Relaxed structures: Al2Cu

The amount of Sb in Al2Cu was varied, by putting it in place of one Al atom in cells of 48, 24 and 6 atoms. In each cell the atoms and the lattice relaxed.

Al2Cu (I4/mcm), relaxed in r2SCAN+SOC (our DFT code):
{"group": "I4/mcm", "cell": {"a": 5.995, "c": 4.807}, "sites": [["Al", "8h", 0.1593, 0.3407, 0.5], ["Cu", "4a", 0, 0, 0.25]]}

Sb substituting for Al in Al2Cu (I4/mcm), 3.12% Sb, relaxed in r2SCAN (our DFT code):
{"group": "Fmm2", "cell": {"a": 9.72, "b": 17.001, "c": 16.974}, "sites": [["Al", "4a", 0, 0, 0.1609], ["Al", "4a", 0, 0, 0.6691], ["Al", "4a", 0, 0, 0.8291], ["Al", "8b", 0.25, 0.25, 0.1698], ["Al", "8b", 0.25, 0.25, 0.3297], ["Al", "8c", 0, 0.0806, 0.0006], ["Al", "8c", 0, 0.0811, 0.502], ["Al", "8c", 0, 0.1688, 0.7502], ["Al", "8c", 0, 0.1755, 0.2489], ["Al", "8c", 0, 0.2489, 0.9206], ["Al", "8c", 0, 0.2495, 0.0797], ["Al", "8d", 0.2447, 0, 0.9236], ["Al", "8d", 0.2473, 0, 0.5818], ["Al", "16e", 0.2426, 0.0818, 0.7488], ["Al", "16e", 0.249, 0.1704, 0.0005], ["Cu", "16e", 0.1247, 0.126, 0.6245], ["Cu", "16e", 0.1249, 0.1245, 0.8756], ["Cu", "16e", 0.1253, 0.1251, 0.126], ["Cu", "16e", 0.1263, 0.1275, 0.3758], ["Sb", "4a", 0, 0, 0.3226]]}

Sb substituting for Al in Al2Cu (I4/mcm), 3.12% Sb, relaxed in PBEsol (our DFT code):
{"group": "Fmm2", "cell": {"a": 9.746, "b": 16.995, "c": 16.977}, "sites": [["Al", "4a", 0, 0, 0.1615], ["Al", "4a", 0, 0, 0.6693], ["Al", "4a", 0, 0, 0.829], ["Al", "8b", 0.25, 0.25, 0.1698], ["Al", "8b", 0.25, 0.25, 0.3293], ["Al", "8c", 0, 0.0805, 0.0005], ["Al", "8c", 0, 0.081, 0.5017], ["Al", "8c", 0, 0.1692, 0.7501], ["Al", "8c", 0, 0.1748, 0.2489], ["Al", "8c", 0, 0.2488, 0.9209], ["Al", "8c", 0, 0.2496, 0.0798], ["Al", "8d", 0.2448, 0, 0.9232], ["Al", "8d", 0.2474, 0, 0.5814], ["Al", "16e", 0.2432, 0.0815, 0.749], ["Al", "16e", 0.2489, 0.1705, 0.0006], ["Cu", "16e", 0.1247, 0.1258, 0.6246], ["Cu", "16e", 0.1248, 0.1246, 0.8755], ["Cu", "16e", 0.1253, 0.125, 0.1258], ["Cu", "16e", 0.1265, 0.1278, 0.3759], ["Sb", "4a", 0, 0, 0.3235]]}

Sb substituting for Al in Al2Cu (I4/mcm), 3.12% Sb, relaxed in r2SCAN+SOC (our DFT code):
{"group": "Fmm2", "cell": {"a": 9.716, "b": 16.997, "c": 16.98}, "sites": [["Al", "4a", 0, 0, 0.1611], ["Al", "4a", 0, 0, 0.6692], ["Al", "4a", 0, 0, 0.829], ["Al", "8b", 0.25, 0.25, 0.1697], ["Al", "8b", 0.25, 0.25, 0.3295], ["Al", "8c", 0, 0.0805, 0.0006], ["Al", "8c", 0, 0.0811, 0.502], ["Al", "8c", 0, 0.1688, 0.7502], ["Al", "8c", 0, 0.1755, 0.2488], ["Al", "8c", 0, 0.2489, 0.9207], ["Al", "8c", 0, 0.2495, 0.0799], ["Al", "8d", 0.2445, 0, 0.9237], ["Al", "8d", 0.2475, 0, 0.5818], ["Al", "16e", 0.2425, 0.0818, 0.7488], ["Al", "16e", 0.249, 0.1704, 0.0005], ["Cu", "16e", 0.1247, 0.1259, 0.6244], ["Cu", "16e", 0.1248, 0.1245, 0.8755], ["Cu", "16e", 0.1252, 0.1251, 0.126], ["Cu", "16e", 0.1263, 0.1275, 0.3758], ["Sb", "4a", 0, 0, 0.3227]]}

Sb substituting for Al in Al2Cu (I4/mcm), 3.12% Sb, relaxed in HSE06 (our DFT code):
{"group": "Fmm2", "cell": {"a": 9.834, "b": 17.105, "c": 17.099}, "sites": [["Al", "4a", 0, 0, 0.1623], ["Al", "4a", 0, 0, 0.6692], ["Al", "4a", 0, 0, 0.8287], ["Al", "8b", 0.25, 0.25, 0.1698], ["Al", "8b", 0.25, 0.25, 0.3291], ["Al", "8c", 0, 0.0806, 0.0006], ["Al", "8c", 0, 0.0811, 0.502], ["Al", "8c", 0, 0.1688, 0.7501], ["Al", "8c", 0, 0.1759, 0.2487], ["Al", "8c", 0, 0.2488, 0.9211], ["Al", "8c", 0, 0.2496, 0.0794], ["Al", "8d", 0.2442, 0, 0.9238], ["Al", "8d", 0.2475, 0, 0.5817], ["Al", "16e", 0.2423, 0.0815, 0.7489], ["Al", "16e", 0.2487, 0.1707, 0.0005], ["Cu", "16e", 0.1247, 0.1259, 0.6244], ["Cu", "16e", 0.1248, 0.1246, 0.8755], ["Cu", "16e", 0.1252, 0.125, 0.126], ["Cu", "16e", 0.1264, 0.1274, 0.3757], ["Sb", "4a", 0, 0, 0.3234]]}

Sb substituting for Al in Al2Cu (I4/mcm), 6.25% Sb, relaxed in r2SCAN (our DFT code):
{"group": "Imm2", "cell": {"a": 8.53, "b": 9.786, "c": 8.519}, "sites": [["Al", "2a", 0, 0, 0.1784], ["Al", "2b", 0, 0.5, 0.158], ["Al", "2b", 0, 0.5, 0.8395], ["Al", "4c", 0.1547, 0.5, 0.5014], ["Al", "4c", 0.1605, 0, 0.4954], ["Al", "4d", 0, 0.2507, 0.3369], ["Al", "4d", 0, 0.2552, 0.6544], ["Al", "8e", 0.1635, 0.2583, 0.0011], ["Cu", "8e", 0.2469, 0.3741, 0.25], ["Cu", "8e", 0.2493, 0.3749, 0.7469], ["Sb", "2a", 0, 0, 0.856]]}

Sb substituting for Al in Al2Cu (I4/mcm), 6.25% Sb, relaxed in PBEsol (our DFT code):
{"group": "Imm2", "cell": {"a": 8.53, "b": 9.793, "c": 8.524}, "sites": [["Al", "2a", 0, 0, 0.1769], ["Al", "2b", 0, 0.5, 0.1573], ["Al", "2b", 0, 0.5, 0.84], ["Al", "4c", 0.1554, 0.5, 0.5012], ["Al", "4c", 0.1605, 0, 0.4965], ["Al", "4d", 0, 0.2502, 0.3386], ["Al", "4d", 0, 0.255, 0.6553], ["Al", "8e", 0.1625, 0.2572, 0.0005], ["Cu", "8e", 0.2458, 0.3739, 0.2495], ["Cu", "8e", 0.2495, 0.375, 0.7472], ["Sb", "2a", 0, 0, 0.8536]]}

Sb substituting for Al in Al2Cu (I4/mcm), 6.25% Sb, relaxed in r2SCAN+SOC (our DFT code):
{"group": "Imm2", "cell": {"a": 8.536, "b": 9.777, "c": 8.52}, "sites": [["Al", "2a", 0, 0, 0.1786], ["Al", "2b", 0, 0.5, 0.1582], ["Al", "2b", 0, 0.5, 0.8396], ["Al", "4c", 0.1546, 0.5, 0.5014], ["Al", "4c", 0.16, 0, 0.4954], ["Al", "4d", 0, 0.2508, 0.3368], ["Al", "4d", 0, 0.2552, 0.6541], ["Al", "8e", 0.1634, 0.2584, 0.0012], ["Cu", "8e", 0.247, 0.3741, 0.25], ["Cu", "8e", 0.2492, 0.3749, 0.7469], ["Sb", "2a", 0, 0, 0.8561]]}

Sb substituting for Al in Al2Cu (I4/mcm), 6.25% Sb, relaxed in HSE06 (our DFT code):
{"group": "Imm2", "cell": {"a": 8.589, "b": 9.878, "c": 8.584}, "sites": [["Al", "2a", 0, 0, 0.175], ["Al", "2b", 0, 0.5, 0.1573], ["Al", "2b", 0, 0.5, 0.8405], ["Al", "4c", 0.1548, 0.5, 0.5014], ["Al", "4c", 0.1602, 0, 0.4958], ["Al", "4d", 0, 0.2501, 0.3385], ["Al", "4d", 0, 0.2551, 0.6548], ["Al", "8e", 0.1622, 0.2585, 0.0011], ["Cu", "8e", 0.2465, 0.3739, 0.2503], ["Cu", "8e", 0.2494, 0.375, 0.7469], ["Sb", "2a", 0, 0, 0.8534]]}

Sb substituting for Al in Al2Cu (I4/mcm), 25% Sb, relaxed in r2SCAN (our DFT code):
6
Lattice="0 0 5.0762 3.0861 -3.0861 2.5381 3.0643 3.0643 -2.5381" pbc="T T T"
Sb 4.004 0.918 0
Cu 0.047 0.047 1.269
Al 4.072 -0.996 2.538
Al 2.09 0.986 2.538
Cu 0.047 0.047 3.807
Al 2.039 -1.047 5.076

Sb substituting for Al in Al2Cu (I4/mcm), 25% Sb, relaxed in PBEsol (our DFT code):
6
Lattice="0 0 5.0643 3.0858 -3.0858 2.5322 3.0615 3.0615 -2.5322" pbc="T T T"
Sb 4.005 0.919 0
Cu 0.045 0.045 1.266
Al 4.069 -0.997 2.532
Al 2.089 0.983 2.532
Cu 0.045 0.045 3.798
Al 2.041 -1.045 5.064

Sb substituting for Al in Al2Cu (I4/mcm), 25% Sb, relaxed in LDA (Quantum ESPRESSO):
6
Lattice="0 0 5.0237 3.0564 -3.0564 2.5118 3.0311 3.0311 -2.5118" pbc="T T T"
Sb 3.964 0.908 0
Cu 0.048 0.048 1.256
Al 4.031 -0.989 2.512
Al 2.068 0.975 2.512
Cu 0.048 0.048 3.768
Al 2.017 -1.04 5.024

Sb substituting for Al in Al2Cu (I4/mcm), 25% Sb, relaxed in r2SCAN+SOC (our DFT code):
6
Lattice="0 0 5.0789 3.086 -3.086 2.5395 3.0626 3.0626 -2.5395" pbc="T T T"
Sb 4.002 0.916 0
Cu 0.048 0.048 1.27
Al 4.07 -0.995 2.539
Al 2.091 0.984 2.539
Cu 0.048 0.048 3.809
Al 2.037 -1.049 5.079

Sb substituting for Al in Al2Cu (I4/mcm), 25% Sb, relaxed in HSE06 (our DFT code):
6
Lattice="0 0 5.1159 3.0944 -3.0944 2.558 3.093 3.093 -2.558" pbc="T T T"
Sb 4.037 0.943 0
Cu 0.043 0.043 1.279
Al 4.084 -0.99 2.558
Al 2.105 0.989 2.558
Cu 0.043 0.043 3.837
Al 2.064 -1.031 5.116
